Relaxed structures: Ni3Ge

In Ni3Ge, every Ni atom was replaced by Mn, Fe or Ag. Each began in the structure of Ni3Ge, and the atoms and the lattice relaxed within its symmetry.

Mn3Ge (Pm-3m), spin-polarized, relaxed in PBE (VASP):
{"group": "Pm-3m", "cell": {"a": 3.647}, "sites": [["Ge", "1a", 0, 0, 0], ["Mn", "3c", 0, 0.5, 0.5]]}

Mn3Ge (Pm-3m), spin-polarized, relaxed in MS2 (GPAW):
{"group": "Pm-3m", "cell": {"a": 3.645}, "sites": [["Ge", "1a", 0, 0, 0], ["Mn", "3c", 0, 0.5, 0.5]]}

Fe3Ge (Pm-3m), spin-polarized, relaxed in PBE (VASP):
{"group": "Pm-3m", "cell": {"a": 3.637}, "sites": [["Fe", "3c", 0, 0.5, 0.5], ["Ge", "1a", 0, 0, 0]]}

Fe3Ge (Pm-3m), spin-polarized, relaxed in MS2 (GPAW):
{"group": "Pm-3m", "cell": {"a": 3.613}, "sites": [["Fe", "3c", 0, 0.5, 0.5], ["Ge", "1a", 0, 0, 0]]}

Ag3Ge (Pm-3m), relaxed in PBE (VASP):
{"group": "Pm-3m", "cell": {"a": 4.152}, "sites": [["Ag", "3c", 0, 0.5, 0.5], ["Ge", "1a", 0, 0, 0]]}

Ag3Ge (Pm-3m), relaxed in MS2 (GPAW):
{"group": "Pm-3m", "cell": {"a": 4.065}, "sites": [["Ag", "3c", 0, 0.5, 0.5], ["Ge", "1a", 0, 0, 0]]}

Mn3Ge (Pm-3m), held on the lattice of Ni3Ge, spin-polarized, relaxed in PBE (VASP):
{"group": "Pm-3m", "cell": {"a": 3.579}, "sites": [["Ge", "1a", 0, 0, 0], ["Mn", "3c", 0, 0.5, 0.5]]}

Mn3Ge (Pm-3m), held on the lattice of Ni3Ge, spin-polarized, relaxed in MS2 (GPAW):
{"group": "Pm-3m", "cell": {"a": 3.519}, "sites": [["Ge", "1a", 0, 0, 0], ["Mn", "3c", 0, 0.5, 0.5]]}
